Computed properties of LuSc3In4 (I4/mmm)

This crystal was built from ScIn (P4/mmm) by replacing 25% of the Sc by Lu in an ordered pattern.

The DFT code relaxed the cell in r2SCAN, with the DFT code's soft PAW datasets, plane waves to 500 eV, Gaussian smearing of 0.1 eV. A copy was also relaxed with the hybrid HSE06, PBEsol and the machine-learned potential PET-MAD-S 1.6.

Computing times, on virtual CPUs of a shared AMD EPYC server
Method | k-points | One run
r2SCAN | 8×8×8 | 61 s on 1 CPU
PBEsol | 8×8×8 | 45 s on 1 CPU
r2SCAN+SOC | 8×8×8 | 94 s on 2 CPUs
HSE06 | 7×7×7 | 52 s on 8 CPUs
PET-MAD-S 1.6 | n/a | under 1 s on 1 CPU
One run is the wall time to compute the 8-atom cell from scratch, at fixed geometry with those k-points, plus any analysis of its bands, orbitals and charges, which differs between methods.

HSE06 tends to make a metal's bands too wide and its moments too large, so a GGA is often nearer to measurement. The density of states is a broadened average over interpolated bands, and can be 20% or more from the value at the Fermi level itself.

The crystal is tetragonal (I4/mmm). Its primitive cell in extended XYZ format, in Å:
8
Lattice="3.2713 3.2713 4.2746 -3.2713 3.2713 -4.2746 -3.2713 3.2713 4.2746" pbc="T T T"
Lu 0 0 0
Sc -3.271 3.271 0
Sc 0 3.271 4.275
Sc 0 3.271 0
In 1.636 1.636 2.137
In -1.636 4.907 2.137
In -1.636 1.636 2.137
In -1.636 1.636 -2.137

Property | r2SCAN | HSE06 | PBEsol | PET-MAD-S 1.6
Formation energy (eV/atom) | −0.532 | −0.492 | −0.480 | −0.525
Volume per atom (Å³) | 22.87 | 23.03 | 22.16 | 22.88
Bulk modulus (GPa) | n/a | 70 | 72 | 55
Density of states within 0.4 eV of E_F (states/eV per atom) | 0.76 | 0.62 | 0.83 | n/a
Shear modulus (GPa) | n/a | 41 | 36 | 35
Debye temperature from elasticity (K) | n/a | 284 | 263 | 262

It has no band gap in r2SCAN, and the states at the Fermi level are mainly Sc d. It has none in HSE06 either.

At 0 K, r2SCAN finds no imaginary vibration at the zone centre. Its r2SCAN energy of mixing from ScIn and LuIn in the P4/mmm structure is +6 meV/atom.